GdAuAl (Pnma)

The starting structure is that of CeAuAl (Pnma), with Ce replaced by Gd.

VASP relaxed the atoms and the lattice in PBE+U, with PBE PAW potentials (Al, Gd, Au), a 520 eV cutoff, Gaussian smearing of 0.1 eV, U = 6 eV on Gd f and 4×6×4 k-points along the computed cell's own vectors. The spins are collinear and spin–orbit coupling is left out, so no moment has an orbital part. An atom's moment is the part within a sphere round it, so the atoms' moments needn't add up to the cell's. In a test, a search of spin orders like the one below ended with antiparallel spins for three in four known antiferromagnets, and with parallel ones for seven in eight ferromagnets.

Computing times, on virtual CPUs of a shared Intel Xeon server
Method | k-points | Work | Runs | Total CPU time
PBE+U (VASP) | 4×6×4 | 1 cell of 12 atoms, relaxed | 5 | 27 h
A total includes any relaxation, mostly from another method's geometry, and further runs for band edges, spin states, other properties or references, whose cells and meshes can differ.

The PBE+U formation energy is against the pure elements, each relaxed by the same method, and has no fitted corrections. In a test on known compounds, such values lay typically 0.05 eV per atom from measured enthalpies, and over 0.18 in one case of ten. It doesn't show whether the crystal is stable against other compounds.

Net spin moment of the 12-atom cell: PBE+U gives 29.29 μB
Formation energy: PBE+U gives −0.765 eV/atom
Volume: PBE+U gives 21.53 Å³ per atom

In PBE+U the state given has parallel spins, and no gap or one of under 0.1 eV. Its spins started with sizes of 7 μB on Gd. The crystal was first relaxed from a start with parallel spins, and two other patterns of signs were then tried at that geometry. The first state is the one given. The nearest other had antiparallel spins that cancel, and lay 2 meV per atom of Gd above it. So small a difference leaves the true order open. The relaxation kept the symmetry of the atoms and their starting spins. Any distortions of under 0.02 Å were then averaged out.

The crystal is orthorhombic, Pnma (No. 62), with a = 7.318 Å, b = 4.516 Å, c = 7.816 Å. These and the sites are of the conventional cell, and the computed one has 12 atoms.

Element | Site | Position | Spin moment in PBE+U (μB)
Al | 4c | 0.3249, 1/4, 0.0799 | −0.01
Gd | 4c | 0.0085, 3/4, 0.1965 | 6.95
Au | 4c | 0.2081, 1/4, 0.4066 | 0.00